Crystal record: Zr3Ta3Ir2 (Pmm2)

Zr3Ta3Ir2 was derived from Ti3Nb3Ir2 (Pmm2) by replacing Ti by Zr, then replacing Nb by Ta.

Method
Structure relaxed by r2SCAN in our DFT code. Relaxed separately: the hybrid HSE06 (our DFT code), PBEsol (our DFT code) and the machine-learned potential PET-MAD-S 1.6.

Computing times, on virtual CPUs of a shared AMD EPYC server
Method | k-points | One run
r2SCAN (our DFT code) | 7×7×7 | 1.8 min on 1 CPU
r2SCAN (VASP) | 7×7×7 | not given
PBEsol (our DFT code) | 7×7×7 | 69 s on 1 CPU
MS-PBEl (VASP) | 7×7×7 | not given
r2SCAN+SOC (our DFT code) | 7×7×7 | 6 min on 8 CPUs
HSE06 (our DFT code) | 6×6×6 | 1.8 min on 6 CPUs
PET-MAD-S 1.6 | n/a | under 1 s on 1 CPU
One run is the wall time to compute the 8-atom cell from scratch, at fixed geometry with those k-points, plus any analysis of its bands, orbitals and charges, which differs between methods.

HSE06 tends to make a metal's bands too wide and its moments too large, so a GGA is often nearer to measurement. The density of states is a broadened average over interpolated bands, and can be 20% or more from the value at the Fermi level itself.

Structure
{"space_group": "Pmm2 (No. 25)", "abc_angstrom": [5.248, 5.254, 5.279], "angles": [90, 90, 90], "sites": [["Zr", "1a", 0, 0, 0.9991], ["Zr", "2f", 0.2521, 0.5, 0.2505], ["Ta", "1a", 0, 0, 0.5075], ["Ta", "2h", 0.5, 0.2485, 0.7478], ["Ir", "1b", 0, 0.5, 0.7446], ["Ir", "1c", 0.5, 0, 0.2551]]}

Stability
At 0 K, PBEsol finds no imaginary vibration at the zone centre, though PET-MAD-S 1.6 finds it unstable, with imaginary vibration in a supercell of 64 atoms (down to 47i cm⁻¹).

Properties
Property | r2SCAN | HSE06 | PBEsol | PET-MAD-S 1.6
Formation energy (eV/atom) | −0.467 | −0.499 | −0.438 | −0.428
Volume per atom (Å³) | 18.20 | 18.09 | 17.80 | 18.24
Bulk modulus (GPa) | n/a | n/a | n/a | 151
Density of states at E_F (states/eV per atom) | 0.73 | 0.58 | 0.75 | n/a
Highest phonon at Γ (cm⁻¹) | n/a | n/a | 287 | 258

It has no band gap in r2SCAN, and the states at the Fermi level are mainly Zr d and Ta d. It has none in HSE06 either.